Relaxed structures: Sc2Al3Ge2

In Sc2Al3Ge2, a fraction x of the Ge atoms was replaced by Si. Every composition used one cell of 7 atoms with 2 of these sites, and the atoms and the lattice relaxed.

Sc2Al3Ge2 (C2/m), relaxed in PBEsol (our DFT code):
{"group": "C2/m", "cell": {"a": 9.702, "b": 3.923, "c": 6.444, "beta": 97.83}, "sites": [["Al", "2a", 0, 0, 0], ["Al", "4i", 0.1983, 0.5, 0.8708], ["Ge", "4i", 0.1057, 0, 0.631], ["Sc", "4i", 0.1111, 0.5, 0.3127]]}

Sc2Al3Ge2 (C2/m), relaxed in BEEF-vdW (VASP):
{"group": "C2/m", "cell": {"a": 9.784, "b": 3.957, "c": 6.521, "beta": 97.67}, "sites": [["Al", "2a", 0, 0, 0], ["Al", "4i", 0.1981, 0.5, 0.8734], ["Ge", "4i", 0.1068, 0, 0.631], ["Sc", "4i", 0.1097, 0.5, 0.3094]]}

Sc2Al3Ge2 (C2/m), relaxed in HSE06 (our DFT code):
{"group": "C2/m", "cell": {"a": 9.765, "b": 3.943, "c": 6.489, "beta": 98.22}, "sites": [["Al", "2a", 0, 0, 0], ["Al", "4i", 0.1979, 0.5, 0.8722], ["Ge", "4i", 0.1043, 0, 0.6329], ["Sc", "4i", 0.1124, 0.5, 0.3132]]}

Sc2Al3Ge2 (C2/m), relaxed in LDA (CP2K):
{"group": "C2/m", "cell": {"a": 9.589, "b": 3.875, "c": 6.364, "beta": 98.1}, "sites": [["Al", "2a", 0, 0, 0], ["Al", "4i", 0.1979, 0.5, 0.8699], ["Ge", "4i", 0.1053, 0, 0.6311], ["Sc", "4i", 0.1113, 0.5, 0.3125]]}

Sc2Al3SiGe (Cm), relaxed in PBEsol (our DFT code):
{"group": "Cm", "cell": {"a": 9.643, "b": 3.909, "c": 6.387, "beta": 98.45}, "sites": [["Al", "2a", 0.1985, 0.5, 0.8716], ["Al", "2a", 0.3032, 0, 0.1382], ["Al", "2a", 0.498, 0.5, 0.0006], ["Ge", "2a", 0.1021, 0, 0.6295], ["Sc", "2a", 0.1134, 0.5, 0.3143], ["Sc", "2a", 0.3864, 0, 0.6804], ["Si", "2a", 0.3985, 0.5, 0.3654]]}

Sc2Al3SiGe (Cm), relaxed in BEEF-vdW (VASP):
{"group": "Cm", "cell": {"a": 9.712, "b": 3.936, "c": 6.441, "beta": 98.46}, "sites": [["Al", "2a", 0.1983, 0.5, 0.874], ["Al", "2a", 0.3037, 0, 0.1373], ["Al", "2a", 0.4978, 0.5, 0.0009], ["Ge", "2a", 0.1021, 0, 0.6295], ["Sc", "2a", 0.1132, 0.5, 0.3125], ["Sc", "2a", 0.3866, 0, 0.6813], ["Si", "2a", 0.3982, 0.5, 0.3644]]}

Sc2Al3SiGe (Cm), relaxed in HSE06 (our DFT code):
{"group": "Cm", "cell": {"a": 9.703, "b": 3.927, "c": 6.43, "beta": 98.77}, "sites": [["Al", "2a", 0.198, 0.5, 0.8729], ["Al", "2a", 0.3039, 0, 0.1368], ["Al", "2a", 0.4979, 0.5, 0.0007], ["Ge", "2a", 0.1007, 0, 0.631], ["Sc", "2a", 0.1148, 0.5, 0.3149], ["Sc", "2a", 0.3852, 0, 0.6798], ["Si", "2a", 0.3996, 0.5, 0.3638]]}

Sc2Al3SiGe (Cm), relaxed in LDA (CP2K):
{"group": "Cm", "cell": {"a": 9.537, "b": 3.864, "c": 6.313, "beta": 98.57}, "sites": [["Al", "2a", 0.1981, 0.5, 0.8704], ["Al", "2a", 0.3033, 0, 0.1381], ["Al", "2a", 0.498, 0.5, 0.0006], ["Ge", "2a", 0.1023, 0, 0.6299], ["Sc", "2a", 0.1133, 0.5, 0.3138], ["Sc", "2a", 0.3865, 0, 0.6814], ["Si", "2a", 0.3985, 0.5, 0.3658]]}

Sc2Al3Si2 (C2/m), relaxed in PBEsol (our DFT code):
{"group": "C2/m", "cell": {"a": 9.59, "b": 3.893, "c": 6.332, "beta": 98.82}, "sites": [["Al", "2a", 0, 0, 0], ["Al", "4i", 0.197, 0.5, 0.8629], ["Sc", "4i", 0.1154, 0.5, 0.321], ["Si", "4i", 0.0983, 0, 0.6328]]}

Sc2Al3Si2 (C2/m), relaxed in BEEF-vdW (VASP):
{"group": "C2/m", "cell": {"a": 9.644, "b": 3.913, "c": 6.37, "beta": 98.97}, "sites": [["Al", "2a", 0, 0, 0], ["Al", "4i", 0.1964, 0.5, 0.8637], ["Sc", "4i", 0.1159, 0.5, 0.3207], ["Si", "4i", 0.0978, 0, 0.6334]]}

Sc2Al3Si2 (C2/m), relaxed in HSE06 (our DFT code):
{"group": "C2/m", "cell": {"a": 9.645, "b": 3.908, "c": 6.374, "beta": 99.14}, "sites": [["Al", "2a", 0, 0, 0], ["Al", "4i", 0.1963, 0.5, 0.8642], ["Sc", "4i", 0.1167, 0.5, 0.3216], ["Si", "4i", 0.0971, 0, 0.6339]]}
